Relaxed structures: Ba2BiTaO6

In Ba2BiTaO6, one Ba atom in 8 was replaced by Sr, Cs or La. All runs used one cell of 40 atoms, in which the atoms and the lattice relaxed.

Sr substituting for Ba in Ba2BiTaO6 (R-3), 1 in 8, relaxed in r2SCAN:
{"group": "R3", "cell": {"a": 12.201, "c": 14.645}, "sites": [["Ba", "3a", 0, 0, 0.2571], ["Ba", "9b", 0.165, 0.3343, 0.0819], ["Ba", "9b", 0.1651, 0.3354, 0.5838], ["Bi", "3a", 0, 0, 0.9959], ["Bi", "9b", 0.1707, 0.8277, 0.3354], ["O", "9b", 0.0079, 0.7954, 0.7543], ["O", "9b", 0.0101, 0.2789, 0.756], ["O", "9b", 0.0453, 0.8952, 0.4262], ["O", "9b", 0.0563, 0.6837, 0.9079], ["O", "9b", 0.0602, 0.1706, 0.9095], ["O", "9b", 0.121, 0.4296, 0.9109], ["O", "9b", 0.1504, 0.0464, 0.5838], ["O", "9b", 0.198, 0.1312, 0.0829], ["Sr", "3a", 0, 0, 0.7492], ["Ta", "3a", 0, 0, 0.5021], ["Ta", "9b", 0.0039, 0.5048, 0.4993]]}

Sr substituting for Ba in Ba2BiTaO6 (R-3), 1 in 8, relaxed in PBEsol:
{"group": "R3", "cell": {"a": 12.129, "c": 14.541}, "sites": [["Ba", "3a", 0, 0, 0.2535], ["Ba", "9b", 0.0016, 0.4996, 0.7476], ["Ba", "9b", 0.1667, 0.3353, 0.5836], ["Bi", "3a", 0, 0, 0.9975], ["Bi", "9b", 0.1686, 0.831, 0.3337], ["O", "9b", 0.0097, 0.2849, 0.7576], ["O", "9b", 0.0144, 0.7999, 0.7544], ["O", "9b", 0.0425, 0.8917, 0.4246], ["O", "9b", 0.0575, 0.6819, 0.9082], ["O", "9b", 0.0606, 0.1799, 0.9143], ["O", "9b", 0.1221, 0.437, 0.9123], ["O", "9b", 0.1489, 0.0421, 0.5836], ["O", "9b", 0.1909, 0.1261, 0.0846], ["Sr", "3a", 0, 0, 0.7376], ["Ta", "3a", 0, 0, 0.5006], ["Ta", "9b", 0.0032, 0.5022, 0.4992]]}

Sr substituting for Ba in Ba2BiTaO6 (R-3), 1 in 8, relaxed in r2SCAN+D3(BJ):
{"group": "R3", "cell": {"a": 12.161, "c": 14.586}, "sites": [["Ba", "3a", 0, 0, 0.2561], ["Ba", "9b", 0.1651, 0.3343, 0.0819], ["Ba", "9b", 0.1652, 0.3352, 0.5838], ["Bi", "3a", 0, 0, 0.9969], ["Bi", "9b", 0.1698, 0.8284, 0.3351], ["O", "9b", 0.0086, 0.7957, 0.7543], ["O", "9b", 0.0101, 0.2797, 0.7561], ["O", "9b", 0.0455, 0.895, 0.4255], ["O", "9b", 0.0567, 0.6836, 0.9085], ["O", "9b", 0.06, 0.1711, 0.9097], ["O", "9b", 0.1207, 0.4304, 0.9114], ["O", "9b", 0.1505, 0.0463, 0.5833], ["O", "9b", 0.1968, 0.1304, 0.0832], ["Sr", "3a", 0, 0, 0.7489], ["Ta", "3a", 0, 0, 0.5021], ["Ta", "9b", 0.0042, 0.5045, 0.4993]]}

Cs substituting for Ba in Ba2BiTaO6 (R-3), 1 in 8, relaxed in r2SCAN:
{"group": "R3", "cell": {"a": 12.178, "c": 14.768}, "sites": [["Ba", "3a", 0, 0, 0.2494], ["Ba", "9b", 0.0027, 0.5033, 0.2527], ["Ba", "9b", 0.1637, 0.8295, 0.0833], ["Bi", "3a", 0, 0, 0.004], ["Bi", "9b", 0.0044, 0.5019, 0.9992], ["Cs", "3a", 0, 0, 0.7527], ["O", "9b", 0.0158, 0.7576, 0.7615], ["O", "9b", 0.0267, 0.2905, 0.7506], ["O", "9b", 0.0632, 0.9091, 0.4163], ["O", "9b", 0.0716, 0.1997, 0.9165], ["O", "9b", 0.0771, 0.6779, 0.9179], ["O", "9b", 0.1109, 0.4435, 0.9067], ["O", "9b", 0.1567, 0.0618, 0.5675], ["O", "9b", 0.1664, 0.1067, 0.0923], ["Ta", "3a", 0, 0, 0.4978], ["Ta", "9b", 0.1678, 0.3386, 0.8343]]}

Cs substituting for Ba in Ba2BiTaO6 (R-3), 1 in 8, relaxed in PBEsol:
{"group": "R3", "cell": {"a": 12.116, "c": 14.646}, "sites": [["Ba", "3a", 0, 0, 0.249], ["Ba", "9b", 0.0032, 0.504, 0.2537], ["Ba", "9b", 0.1632, 0.8295, 0.0834], ["Bi", "3a", 0, 0, 0.0017], ["Bi", "9b", 0.0019, 0.5003, 0.0001], ["Cs", "3a", 0, 0, 0.7528], ["O", "9b", 0.0152, 0.7618, 0.7599], ["O", "9b", 0.0257, 0.2921, 0.7495], ["O", "9b", 0.0575, 0.9039, 0.4171], ["O", "9b", 0.0668, 0.1981, 0.917], ["O", "9b", 0.0722, 0.6793, 0.9175], ["O", "9b", 0.1145, 0.4462, 0.906], ["O", "9b", 0.1571, 0.0569, 0.569], ["O", "9b", 0.1679, 0.1109, 0.092], ["Ta", "3a", 0, 0, 0.4977], ["Ta", "9b", 0.1678, 0.3386, 0.8345]]}

Cs substituting for Ba in Ba2BiTaO6 (R-3), 1 in 8, relaxed in r2SCAN+D3(BJ):
{"group": "R3", "cell": {"a": 12.136, "c": 14.714}, "sites": [["Ba", "3a", 0, 0, 0.2493], ["Ba", "9b", 0.0027, 0.5035, 0.2524], ["Ba", "9b", 0.1639, 0.8295, 0.0832], ["Bi", "3a", 0, 0, 0.0029], ["Bi", "9b", 0.003, 0.501, 0.9995], ["Cs", "3a", 0, 0, 0.7527], ["O", "9b", 0.0149, 0.7576, 0.7615], ["O", "9b", 0.0262, 0.2898, 0.7503], ["O", "9b", 0.0636, 0.9092, 0.4167], ["O", "9b", 0.071, 0.199, 0.9168], ["O", "9b", 0.0767, 0.6782, 0.918], ["O", "9b", 0.1107, 0.4432, 0.9066], ["O", "9b", 0.1571, 0.0623, 0.5681], ["O", "9b", 0.1669, 0.107, 0.0921], ["Ta", "3a", 0, 0, 0.4976], ["Ta", "9b", 0.168, 0.3388, 0.8343]]}

La substituting for Ba in Ba2BiTaO6 (R-3), 1 in 8, spin-polarized, relaxed in r2SCAN:
{"group": "R3", "cell": {"a": 12.296, "c": 14.545}, "sites": [["Ba", "3a", 0, 0, 0.2307], ["Ba", "9b", 0.0026, 0.504, 0.2501], ["Ba", "9b", 0.0063, 0.5036, 0.7469], ["Bi", "3a", 0, 0, 0.9763], ["Bi", "9b", 0.0016, 0.4964, 0.9982], ["La", "3a", 0, 0, 0.7286], ["O", "9b", 0, 0.2188, 0.2386], ["O", "9b", 0.0021, 0.28, 0.7574], ["O", "9b", 0.0197, 0.818, 0.7648], ["O", "9b", 0.0476, 0.8958, 0.4283], ["O", "9b", 0.0588, 0.2019, 0.9281], ["O", "9b", 0.0688, 0.689, 0.9081], ["O", "9b", 0.1457, 0.0454, 0.5893], ["O", "9b", 0.2031, 0.1302, 0.0805], ["Ta", "3a", 0, 0, 0.4966], ["Ta", "9b", 0.0046, 0.4989, 0.499]]}

La substituting for Ba in Ba2BiTaO6 (R-3), 1 in 8, spin-polarized, relaxed in PBEsol:
{"group": "R3", "cell": {"a": 12.222, "c": 14.401}, "sites": [["Ba", "3a", 0, 0, 0.2393], ["Ba", "9b", 0.0062, 0.5022, 0.7476], ["Ba", "9b", 0.1652, 0.8317, 0.5831], ["Bi", "3a", 0, 0, 0.985], ["Bi", "9b", 0.0002, 0.4985, 0.9985], ["La", "3a", 0, 0, 0.73], ["O", "9b", 0.005, 0.2817, 0.7576], ["O", "9b", 0.0155, 0.8154, 0.7634], ["O", "9b", 0.0437, 0.892, 0.4272], ["O", "9b", 0.0612, 0.2018, 0.9279], ["O", "9b", 0.0639, 0.6842, 0.9073], ["O", "9b", 0.1201, 0.4499, 0.9043], ["O", "9b", 0.1446, 0.0414, 0.5897], ["O", "9b", 0.199, 0.7357, 0.7438], ["Ta", "3a", 0, 0, 0.4974], ["Ta", "9b", 0.0034, 0.4991, 0.499]]}

La substituting for Ba in Ba2BiTaO6 (R-3), 1 in 8, spin-polarized, relaxed in r2SCAN+D3(BJ):
{"group": "R3", "cell": {"a": 12.255, "c": 14.471}, "sites": [["Ba", "3a", 0, 0, 0.2332], ["Ba", "9b", 0.0021, 0.5033, 0.25], ["Ba", "9b", 0.0055, 0.5029, 0.7474], ["Bi", "3a", 0, 0, 0.9788], ["Bi", "9b", 0.0015, 0.4974, 0.9983], ["La", "3a", 0, 0, 0.7298], ["O", "9b", 0.003, 0.28, 0.7573], ["O", "9b", 0.0182, 0.8169, 0.7647], ["O", "9b", 0.0476, 0.8958, 0.4273], ["O", "9b", 0.0597, 0.2021, 0.9284], ["O", "9b", 0.0679, 0.6874, 0.908], ["O", "9b", 0.1154, 0.4481, 0.9051], ["O", "9b", 0.1457, 0.0453, 0.5887], ["O", "9b", 0.2021, 0.7384, 0.7462], ["Ta", "3a", 0, 0, 0.4967], ["Ta", "9b", 0.0042, 0.4988, 0.499]]}
